Trigonal Ti5Pt4NiGe5 from first principles

The starting structure is that of TiPtGe (F-43m), with 1/5 of the Pt replaced by Ni in one ordered arrangement.

VASP relaxed the cell in r2SCAN, with PBE PAW potentials (Ti_sv, Ni, Ge_d, Pt), a 500 eV cutoff, Gaussian smearing of 0.02 eV. That geometry also served for the hybrid HSE06 (VASP). A copy was also relaxed with PBEsol (VASP).

Computing times, on virtual CPUs of a shared AMD EPYC server
Method | k-points | One run
r2SCAN (VASP) | 7×7×7 | 7.6 min on 16 CPUs
PBEsol (VASP) | 7×7×7 | 2.8 min on 16 CPUs
SCAN+rVV10 (VASP) | 7×7×7 | 9.8 min on 16 CPUs
revTPSS (VASP) | 7×7×7 | 13 min on 8 CPUs
HSE06 (VASP) | 4×4×4 | 2.5 h on 16 CPUs
One run is the wall time to compute the 15-atom cell from scratch, at fixed geometry with those k-points, plus any analysis of its bands, orbitals and charges, which differs between methods.

The properties listed below are for a state with no moment on Ni. Spin-orbit coupling is left out of the properties listed below, though the crystal holds Pt.

Property | Method and value
Band gap (eV) | r2SCAN gives 0.91, HSE06 gives 1.22, PBEsol gives 0.83
Formation energy (eV/atom) | r2SCAN gives −0.924, PBEsol gives −0.851
Volume per atom (Å³) | r2SCAN gives 17.04, PBEsol gives 16.77
Harmonic-mean electron mass (m_e) | r2SCAN gives 2.376, PBEsol gives 2.278

In r2SCAN the gap is indirect; the valence edge is mainly Ti d.

At 0 K, the machine-learned potential PET-OMat-S finds no imaginary vibration in a supercell of 60 atoms.

The crystal is trigonal (R3m). Its primitive cell in POSCAR format:
Ti5Pt4NiGe5
1.0
2.0823 3.6067 0
-2.0823 3.6067 0
0 -2.4045 17.0149
Ti Ni Ge Pt
5 1 5 4
Direct
0.9974 0.9974 0.9922
0.602 0.602 0.8061
0.2011 0.2011 0.6034
0.8 0.8 0.4
0.3988 0.3988 0.1965
0.9501 0.9501 0.8504
0.2977 0.2977 0.8932
0.903 0.903 0.7089
0.5012 0.5012 0.5035
0.1 0.1 0.3
0.6988 0.6988 0.0964
0.5516 0.5516 0.6549
0.1506 0.1506 0.4517
0.7494 0.7494 0.2482
0.3483 0.3483 0.0449